Computed properties of In5N3As2 (C2)

This crystal was built from Ga5P3As2 (C2; itself made from GaP by substitution) by replacing Ga by In, then replacing P by N.

We optimised the atoms and lattice with plane-wave r2SCAN, keeping the symmetry. For comparison we relaxed it with the hybrid HSE06 and PBEsol.

Computing times, on virtual CPUs of a shared AMD EPYC server
Method | k-points | One run
r2SCAN | 5×5×4 | 90 s on 1 CPU
PBEsol | 5×5×4 | 47 s on 1 CPU
r2SCAN+SOC | 5×5×4 | 80 s on 2 CPUs
HSE06 | 3×3×2 | 71 s on 1 CPU
One run is the wall time to compute the 10-atom cell from scratch, at fixed geometry with those k-points, plus any analysis of its bands, orbitals and charges, which differs between methods. Semilocal runs correct the energies, forces and stresses of HSE06 for a coarse k-mesh, and a single run's time leaves them out.

The hardness isn't simulated, but is estimated as 0.151 times the shear modulus, by Teter's empirical rule. In tests on known covalent crystals, that was typically within 20% of the measured hardness, and at times 50% off. It leaves out the hardening of real samples by alloying, dopants and other defects. A review of the runs doubts the band gap from HSE06, as the step to a band edge, which was taken from another method's bands, may not hold here.

Property | Method and value
Formation energy (eV/atom) | r2SCAN gives −0.087, HSE06 gives 0.040, PBEsol gives 0.036
Volume per atom (Å³) | r2SCAN gives 19.82, HSE06 gives 19.69, PBEsol gives 19.61
Bulk modulus (GPa) | PBEsol gives 92
Vickers hardness estimate (GPa) | PBEsol gives 5.6
Shear modulus (GPa) | PBEsol gives 37
Debye temperature from elasticity (K) | PBEsol gives 295

It has no band gap in r2SCAN. It has none in HSE06 either.

At 0 K, r2SCAN finds no imaginary vibration at the zone centre.

data_In5N3As2
_symmetry_space_group_name_H-M 'C2'
_symmetry_Int_Tables_number 5
_cell_length_a 11.951
_cell_length_b 5.445
_cell_length_c 8.488
_cell_angle_alpha 90
_cell_angle_beta 134.14
_cell_angle_gamma 90
loop_
_atom_site_label
_atom_site_fract_x
_atom_site_fract_y
_atom_site_fract_z
N1 0.1132 0.449 0.3193
N2 0 0.945 0.5
In1 0.4361 0.1946 0.246
In2 0 0.29 0
In3 0.1835 0.1641 0.5608
As1 0.1972 0.9499 0.1077